Relaxed structures: Nb3B4

In Nb3B4, one Nb atom in 15 (7-fold site) was replaced by Ti or Zr. All runs used one cell of 35 atoms, in which the atoms and the lattice relaxed.

Ti substituting for Nb (7-fold site) in Nb3B4 (C2/m), 1 in 15, relaxed in r2SCAN:
35
Lattice="6.2729 3.2994 0 3.1387 -6.6031 0 4.7058 -1.6518 -7.0332" pbc="T T T"
Nb 7.844 -4.954 -7.031
Nb 7.84 -1.655 -7.029
Nb 4.709 -1.65 -7.029
B 9.413 -6.622 -6.116
B 6.274 -3.285 -6.116
B 9.407 -3.305 -6.13
B 12.553 -3.304 -6.13
B 9.411 -0.003 -6.128
B 7.858 -6.618 -5.169
B 4.719 -3.288 -5.169
B 7.829 -3.29 -5.169
B 10.98 -3.304 -5.176
B 7.83 -0.016 -5.169
Nb 6.275 -4.952 -4.433
Nb 9.412 -4.955 -4.433
Ti 6.274 -1.652 -4.439
Nb 9.407 -1.653 -4.433
Nb 9.415 1.647 -4.433
Nb 4.707 -6.604 -2.599
Nb 4.713 -3.299 -2.607
Nb 7.842 -3.297 -2.604
Nb 4.707 -0.008 -2.604
Nb 7.836 -0.006 -2.607
B 6.278 -4.955 -1.863
B 3.135 -1.656 -1.863
B 6.274 -1.652 -1.868
B 9.414 -1.648 -1.863
B 6.27 1.65 -1.863
B 4.708 -4.952 -0.901
B 1.568 -1.652 -0.901
B 4.707 -1.653 -0.906
B 7.842 -1.652 -0.906
B 4.705 1.649 -0.906
Nb 6.274 -3.305 -0.002
Nb 6.274 0 -0.002

Ti substituting for Nb (7-fold site) in Nb3B4 (C2/m), 1 in 15, relaxed in PBEsol:
35
Lattice="6.2465 3.275 0 3.1256 -6.5545 0 4.686 -1.6397 -7.0017" pbc="T T T"
Nb 7.811 -4.917 -6.999
Nb 4.689 -1.638 -6.998
Nb 7.807 -1.642 -6.998
B 9.373 -6.574 -6.088
B 6.248 -3.261 -6.088
B 9.367 -3.28 -6.101
B 12.501 -3.28 -6.101
B 9.371 -0.003 -6.099
B 7.824 -6.569 -5.142
B 4.698 -3.264 -5.142
B 7.797 -3.266 -5.142
B 10.934 -3.28 -5.149
B 7.797 -0.016 -5.142
Nb 6.249 -4.916 -4.41
Nb 9.372 -4.919 -4.41
Ti 6.248 -1.64 -4.417
Nb 9.368 -1.64 -4.41
Nb 9.374 1.635 -4.41
Nb 4.687 -6.555 -2.59
Nb 4.693 -3.275 -2.599
Nb 7.809 -3.273 -2.596
Nb 4.687 -0.007 -2.596
Nb 7.803 -0.006 -2.599
B 6.252 -4.918 -1.859
B 3.122 -1.644 -1.858
B 6.248 -1.64 -1.862
B 9.374 -1.636 -1.858
B 6.244 1.638 -1.859
B 4.688 -4.916 -0.899
B 1.561 -1.64 -0.899
B 4.687 -1.641 -0.904
B 7.809 -1.64 -0.904
B 4.685 1.637 -0.903
Nb 6.248 -3.281 -0.002
Nb 6.248 0 -0.002

Ti substituting for Nb (7-fold site) in Nb3B4 (C2/m), 1 in 15, relaxed in HSE06:
35
Lattice="6.2568 3.2816 0 3.13 -6.5662 0 4.6934 -1.6423 -6.998" pbc="T T T"
Nb 7.823 -4.926 -6.995
Nb 4.696 -1.64 -6.994
Nb 7.82 -1.645 -6.994
B 9.388 -6.585 -6.086
B 6.258 -3.266 -6.086
B 9.382 -3.285 -6.099
B 12.521 -3.284 -6.099
B 9.386 -0.002 -6.096
B 7.838 -6.58 -5.138
B 4.706 -3.269 -5.137
B 7.808 -3.271 -5.138
B 10.951 -3.285 -5.144
B 7.809 -0.016 -5.137
Nb 6.258 -4.924 -4.41
Nb 9.388 -4.927 -4.41
Ti 6.258 -1.643 -4.419
Nb 9.382 -1.643 -4.41
Nb 9.39 1.639 -4.41
Nb 4.694 -6.566 -2.585
Nb 4.7 -3.28 -2.594
Nb 7.821 -3.277 -2.592
Nb 4.694 -0.008 -2.592
Nb 7.815 -0.005 -2.594
B 6.262 -4.927 -1.86
B 3.126 -1.647 -1.859
B 6.258 -1.643 -1.863
B 9.389 -1.638 -1.859
B 6.254 1.642 -1.86
B 4.695 -4.925 -0.897
B 1.563 -1.642 -0.897
B 4.695 -1.643 -0.902
B 7.821 -1.642 -0.902
B 4.693 1.64 -0.901
Nb 6.257 -3.287 -0.002
Nb 6.258 0.001 -0.002

Zr substituting for Nb (7-fold site) in Nb3B4 (C2/m), 1 in 15, relaxed in r2SCAN:
35
Lattice="6.2952 3.3163 0 3.15 -6.6371 0 4.7226 -1.6604 -7.0738" pbc="T T T"
B 9.447 -6.621 -6.177
B 6.296 -3.338 -6.177
B 9.445 -3.323 -6.167
B 12.594 -3.319 -6.167
B 9.444 -0.003 -6.167
B 7.865 -6.618 -5.223
B 4.713 -3.337 -5.222
B 7.879 -3.341 -5.223
B 11.019 -3.321 -5.209
B 7.88 0.015 -5.222
Nb 6.293 -4.982 -4.458
Nb 9.451 -4.976 -4.458
Nb 9.448 -1.666 -4.46
Nb 9.44 1.66 -4.46
Zr 6.297 -1.661 -4.432
Nb 4.724 -6.638 -2.608
Nb 4.718 -3.327 -2.603
Nb 7.883 -3.328 -2.597
Nb 4.71 0.007 -2.597
Nb 7.876 0.006 -2.603
B 6.299 -4.978 -1.869
B 3.147 -1.663 -1.872
B 9.446 -1.659 -1.872
B 6.295 1.656 -1.869
B 6.297 -1.661 -1.844
B 4.726 -4.978 -0.91
B 1.572 -1.66 -0.91
B 4.721 -1.664 -0.907
B 7.873 -1.658 -0.907
B 4.722 1.658 -0.906
Nb 3.149 -6.633 -0.002
Nb 3.149 -3.319 -0.001
Nb 6.298 -3.315 -0.003
Nb 3.149 -0.005 -0.002
Nb 6.295 -0.006 -0.003

Zr substituting for Nb (7-fold site) in Nb3B4 (C2/m), 1 in 15, relaxed in PBEsol:
35
Lattice="6.2682 3.2917 0 3.1365 -6.5881 0 4.7023 -1.6482 -7.0405" pbc="T T T"
B 9.406 -6.573 -6.146
B 6.269 -3.312 -6.146
B 9.404 -3.299 -6.136
B 12.54 -3.295 -6.136
B 9.404 -0.003 -6.137
B 7.831 -6.57 -5.194
B 4.693 -3.312 -5.193
B 7.845 -3.315 -5.194
B 10.972 -3.297 -5.181
B 7.846 0.014 -5.193
Nb 6.266 -4.946 -4.434
Nb 9.41 -4.94 -4.434
Nb 9.408 -1.653 -4.436
Zr 6.27 -1.649 -4.409
Nb 9.399 1.647 -4.436
Nb 4.704 -6.589 -2.599
Nb 4.698 -3.302 -2.594
Nb 7.849 -3.303 -2.589
Nb 4.691 0.006 -2.589
Nb 7.842 0.005 -2.594
B 6.271 -4.941 -1.865
B 3.134 -1.65 -1.867
B 9.405 -1.647 -1.867
B 6.268 1.644 -1.865
B 6.27 -1.649 -1.837
B 4.705 -4.941 -0.907
B 4.7 -1.651 -0.904
B 1.566 -1.648 -0.907
B 7.839 -1.646 -0.904
B 4.701 1.645 -0.904
Nb 3.136 -6.584 -0.002
Nb 3.136 -3.294 -0.001
Nb 6.271 -3.292 -0.003
Nb 3.135 -0.005 -0.002
Nb 6.268 -0.006 -0.003

Zr substituting for Nb (7-fold site) in Nb3B4 (C2/m), 1 in 15, relaxed in HSE06:
35
Lattice="6.279 3.298 0 3.1415 -6.5996 0 4.7103 -1.6508 -7.0386" pbc="T T T"
B 9.422 -6.583 -6.147
B 6.28 -3.319 -6.147
B 9.42 -3.304 -6.135
B 12.561 -3.3 -6.135
B 9.42 -0.002 -6.136
B 7.844 -6.58 -5.192
B 4.701 -3.318 -5.191
B 7.858 -3.322 -5.192
B 10.99 -3.302 -5.177
B 7.86 0.015 -5.191
Nb 6.276 -4.954 -4.435
Nb 9.426 -4.948 -4.435
Zr 6.28 -1.651 -4.412
Nb 9.423 -1.656 -4.438
Nb 9.417 1.651 -4.438
Nb 4.711 -6.6 -2.595
Nb 4.706 -3.308 -2.59
Nb 7.863 -3.309 -2.584
Nb 4.698 0.007 -2.584
Nb 7.855 0.006 -2.59
B 6.282 -4.95 -1.866
B 3.138 -1.654 -1.868
B 9.422 -1.648 -1.868
B 6.278 1.647 -1.866
B 6.28 -1.651 -1.84
B 4.713 -4.949 -0.906
B 1.568 -1.651 -0.906
B 4.709 -1.654 -0.903
B 7.852 -1.648 -0.903
B 4.709 1.649 -0.902
Nb 3.14 -6.595 -0.002
Nb 3.141 -3.3 0
Nb 6.281 -3.297 -0.004
Nb 3.141 -0.005 -0.002
Nb 6.279 -0.006 -0.004
